Relaxed structures: SrCaPt3Zn

Hydrostatic pressure was applied to SrCaPt3Zn. The atoms and the lattice relaxed at each pressure.

SrCaPt3Zn (R3m), relaxed in revTPSS (VASP):
{"group": "R3m", "cell": {"a": 5.575, "c": 12.556}, "sites": [["Ca", "3a", 0, 0, 0.3742], ["Pt", "9b", 0.1671, 0.3342, 0.8338], ["Sr", "3a", 0, 0, 0.6238], ["Zn", "3a", 0, 0, 0.0005]]}

SrCaPt3Zn (R3m), relaxed in rMS-RPBEl (VASP):
{"group": "R3m", "cell": {"a": 5.601, "c": 12.762}, "sites": [["Ca", "3a", 0, 0, 0.3746], ["Pt", "9b", 0.1671, 0.3342, 0.8337], ["Sr", "3a", 0, 0, 0.6238], ["Zn", "3a", 0, 0, 0.0006]]}

SrCaPt3Zn (R3m), relaxed in WC (SIESTA):
{"group": "R3m", "cell": {"a": 5.584, "c": 12.593}, "sites": [["Ca", "3a", 0, 0, 0.3741], ["Pt", "9b", 0.167, 0.3341, 0.8339], ["Sr", "3a", 0, 0, 0.6235], ["Zn", "3a", 0, 0, 0.0006]]}

SrCaPt3Zn (R3m), at 5 GPa, relaxed in r2SCAN (our DFT code):
{"group": "R3m", "cell": {"a": 5.554, "c": 12.377}, "sites": [["Ca", "3a", 0, 0, 0.3738], ["Pt", "9b", 0.1671, 0.3341, 0.834], ["Sr", "3a", 0, 0, 0.6237], ["Zn", "3a", 0, 0, 0.0006]]}

SrCaPt3Zn (R3m), at 5 GPa, relaxed in PBEsol (our DFT code):
{"group": "R3m", "cell": {"a": 5.501, "c": 12.34}, "sites": [["Ca", "3a", 0, 0, 0.3744], ["Pt", "9b", 0.167, 0.334, 0.8338], ["Sr", "3a", 0, 0, 0.6236], ["Zn", "3a", 0, 0, 0.0005]]}

SrCaPt3Zn (R3m), at 5 GPa, relaxed in AM05 (VASP):
{"group": "R3m", "cell": {"a": 5.495, "c": 12.369}, "sites": [["Ca", "3a", 0, 0, 0.3745], ["Pt", "9b", 0.167, 0.3341, 0.8338], ["Sr", "3a", 0, 0, 0.6236], ["Zn", "3a", 0, 0, 0.0005]]}

SrCaPt3Zn (R3m), at 5 GPa, relaxed in revTPSS (VASP):
{"group": "R3m", "cell": {"a": 5.508, "c": 12.375}, "sites": [["Ca", "3a", 0, 0, 0.3746], ["Pt", "9b", 0.167, 0.3341, 0.8338], ["Sr", "3a", 0, 0, 0.6236], ["Zn", "3a", 0, 0, 0.0004]]}

SrCaPt3Zn (R3m), at 5 GPa, relaxed in rMS-RPBEl (VASP):
{"group": "R3m", "cell": {"a": 5.531, "c": 12.552}, "sites": [["Ca", "3a", 0, 0, 0.375], ["Pt", "9b", 0.1671, 0.3343, 0.8337], ["Sr", "3a", 0, 0, 0.6238], ["Zn", "3a", 0, 0, 0.0002]]}

SrCaPt3Zn (R3m), at 5 GPa, relaxed in HSE06 (our DFT code):
{"group": "R3m", "cell": {"a": 5.565, "c": 12.402}, "sites": [["Ca", "3a", 0, 0, 0.3737], ["Pt", "9b", 0.1671, 0.3341, 0.8339], ["Sr", "3a", 0, 0, 0.6239], ["Zn", "3a", 0, 0, 0.0006]]}

SrCaPt3Zn (R3m), at 5 GPa, relaxed in WC (SIESTA):
{"group": "R3m", "cell": {"a": 5.511, "c": 12.416}, "sites": [["Ca", "3a", 0, 0, 0.3745], ["Pt", "9b", 0.1671, 0.3341, 0.8339], ["Sr", "3a", 0, 0, 0.6233], ["Zn", "3a", 0, 0, 0.0005]]}

SrCaPt3Zn (R3m), at 10 GPa, relaxed in r2SCAN (our DFT code):
{"group": "R3m", "cell": {"a": 5.495, "c": 12.224}, "sites": [["Ca", "3a", 0, 0, 0.3743], ["Pt", "9b", 0.167, 0.3341, 0.8339], ["Sr", "3a", 0, 0, 0.6234], ["Zn", "3a", 0, 0, 0.0006]]}

SrCaPt3Zn (R3m), at 10 GPa, relaxed in PBEsol (our DFT code):
{"group": "R3m", "cell": {"a": 5.446, "c": 12.187}, "sites": [["Ca", "3a", 0, 0, 0.3748], ["Pt", "9b", 0.167, 0.334, 0.8338], ["Sr", "3a", 0, 0, 0.6234], ["Zn", "3a", 0, 0, 0.0005]]}

SrCaPt3Zn (R3m), at 10 GPa, relaxed in AM05 (VASP):
{"group": "R3m", "cell": {"a": 5.439, "c": 12.216}, "sites": [["Ca", "3a", 0, 0, 0.3749], ["Pt", "9b", 0.167, 0.334, 0.8338], ["Sr", "3a", 0, 0, 0.6234], ["Zn", "3a", 0, 0, 0.0005]]}

SrCaPt3Zn (R3m), at 10 GPa, relaxed in revTPSS (VASP):
{"group": "R3m", "cell": {"a": 5.452, "c": 12.222}, "sites": [["Ca", "3a", 0, 0, 0.375], ["Pt", "9b", 0.167, 0.334, 0.8337], ["Sr", "3a", 0, 0, 0.6234], ["Zn", "3a", 0, 0, 0.0004]]}

SrCaPt3Zn (R3m), at 10 GPa, relaxed in rMS-RPBEl (VASP):
{"group": "R3m", "cell": {"a": 5.471, "c": 12.389}, "sites": [["Ca", "3a", 0, 0, 0.3752], ["Pt", "9b", 0.1671, 0.3341, 0.8337], ["Sr", "3a", 0, 0, 0.6236], ["Zn", "3a", 0, 0, 0.0003]]}

SrCaPt3Zn (R3m), at 10 GPa, relaxed in HSE06 (our DFT code):
{"group": "R3m", "cell": {"a": 5.504, "c": 12.244}, "sites": [["Ca", "3a", 0, 0, 0.3742], ["Pt", "9b", 0.167, 0.3341, 0.8338], ["Sr", "3a", 0, 0, 0.6237], ["Zn", "3a", 0, 0, 0.0005]]}

SrCaPt3Zn (R3m), at 10 GPa, relaxed in WC (SIESTA):
{"group": "R3m", "cell": {"a": 5.454, "c": 12.259}, "sites": [["Ca", "3a", 0, 0, 0.3748], ["Pt", "9b", 0.167, 0.334, 0.8338], ["Sr", "3a", 0, 0, 0.6232], ["Zn", "3a", 0, 0, 0.0005]]}

SrCaPt3Zn (R3m), at 15 GPa, relaxed in r2SCAN (our DFT code):
{"group": "R3m", "cell": {"a": 5.446, "c": 12.089}, "sites": [["Ca", "3a", 0, 0, 0.3747], ["Pt", "9b", 0.167, 0.334, 0.8338], ["Sr", "3a", 0, 0, 0.6232], ["Zn", "3a", 0, 0, 0.0005]]}

SrCaPt3Zn (R3m), at 15 GPa, relaxed in PBEsol (our DFT code):
{"group": "R3m", "cell": {"a": 5.398, "c": 12.054}, "sites": [["Ca", "3a", 0, 0, 0.3751], ["Pt", "9b", 0.167, 0.3339, 0.8337], ["Sr", "3a", 0, 0, 0.6232], ["Zn", "3a", 0, 0, 0.0005]]}

SrCaPt3Zn (R3m), at 15 GPa, relaxed in AM05 (VASP):
{"group": "R3m", "cell": {"a": 5.391, "c": 12.082}, "sites": [["Ca", "3a", 0, 0, 0.3752], ["Pt", "9b", 0.167, 0.334, 0.8337], ["Sr", "3a", 0, 0, 0.6232], ["Zn", "3a", 0, 0, 0.0004]]}

SrCaPt3Zn (R3m), at 15 GPa, relaxed in revTPSS (VASP):
{"group": "R3m", "cell": {"a": 5.404, "c": 12.089}, "sites": [["Ca", "3a", 0, 0, 0.3753], ["Pt", "9b", 0.167, 0.334, 0.8337], ["Sr", "3a", 0, 0, 0.6232], ["Zn", "3a", 0, 0, 0.0004]]}

SrCaPt3Zn (R3m), at 15 GPa, relaxed in rMS-RPBEl (VASP):
{"group": "R3m", "cell": {"a": 5.418, "c": 12.246}, "sites": [["Ca", "3a", 0, 0, 0.3754], ["Pt", "9b", 0.167, 0.3339, 0.8336], ["Sr", "3a", 0, 0, 0.6233], ["Zn", "3a", 0, 0, 0.0005]]}

SrCaPt3Zn (R3m), at 15 GPa, relaxed in HSE06 (our DFT code):
{"group": "R3m", "cell": {"a": 5.452, "c": 12.107}, "sites": [["Ca", "3a", 0, 0, 0.3746], ["Pt", "9b", 0.167, 0.334, 0.8338], ["Sr", "3a", 0, 0, 0.6235], ["Zn", "3a", 0, 0, 0.0005]]}

SrCaPt3Zn (R3m), at 15 GPa, relaxed in WC (SIESTA):
{"group": "R3m", "cell": {"a": 5.402, "c": 12.131}, "sites": [["Ca", "3a", 0, 0, 0.3751], ["Pt", "9b", 0.167, 0.3341, 0.8338], ["Sr", "3a", 0, 0, 0.6231], ["Zn", "3a", 0, 0, 0.0004]]}

SrCaPt3Zn (R3m), at 20 GPa, relaxed in r2SCAN (our DFT code):
{"group": "R3m", "cell": {"a": 5.402, "c": 11.969}, "sites": [["Ca", "3a", 0, 0, 0.375], ["Pt", "9b", 0.167, 0.334, 0.8338], ["Sr", "3a", 0, 0, 0.623], ["Zn", "3a", 0, 0, 0.0005]]}

SrCaPt3Zn (R3m), at 20 GPa, relaxed in PBEsol (our DFT code):
{"group": "R3m", "cell": {"a": 5.356, "c": 11.934}, "sites": [["Ca", "3a", 0, 0, 0.3754], ["Pt", "9b", 0.167, 0.3339, 0.8337], ["Sr", "3a", 0, 0, 0.623], ["Zn", "3a", 0, 0, 0.0004]]}

SrCaPt3Zn (R3m), at 20 GPa, relaxed in AM05 (VASP):
{"group": "R3m", "cell": {"a": 5.349, "c": 11.963}, "sites": [["Ca", "3a", 0, 0, 0.3754], ["Pt", "9b", 0.167, 0.3339, 0.8337], ["Sr", "3a", 0, 0, 0.623], ["Zn", "3a", 0, 0, 0.0004]]}

SrCaPt3Zn (R3m), at 20 GPa, relaxed in revTPSS (VASP):
{"group": "R3m", "cell": {"a": 5.362, "c": 11.971}, "sites": [["Ca", "3a", 0, 0, 0.3756], ["Pt", "9b", 0.167, 0.334, 0.8337], ["Sr", "3a", 0, 0, 0.623], ["Zn", "3a", 0, 0, 0.0004]]}

SrCaPt3Zn (R3m), at 20 GPa, relaxed in rMS-RPBEl (VASP):
{"group": "R3m", "cell": {"a": 5.372, "c": 12.119}, "sites": [["Ca", "3a", 0, 0, 0.3757], ["Pt", "9b", 0.167, 0.3339, 0.8336], ["Sr", "3a", 0, 0, 0.6232], ["Zn", "3a", 0, 0, 0.0004]]}

SrCaPt3Zn (R3m), at 20 GPa, relaxed in HSE06 (our DFT code):
{"group": "R3m", "cell": {"a": 5.407, "c": 11.985}, "sites": [["Ca", "3a", 0, 0, 0.3749], ["Pt", "9b", 0.167, 0.334, 0.8338], ["Sr", "3a", 0, 0, 0.6233], ["Zn", "3a", 0, 0, 0.0005]]}

SrCaPt3Zn (R3m), at 20 GPa, relaxed in WC (SIESTA):
{"group": "R3m", "cell": {"a": 5.359, "c": 12.005}, "sites": [["Ca", "3a", 0, 0, 0.3754], ["Pt", "9b", 0.167, 0.3339, 0.8337], ["Sr", "3a", 0, 0, 0.623], ["Zn", "3a", 0, 0, 0.0004]]}
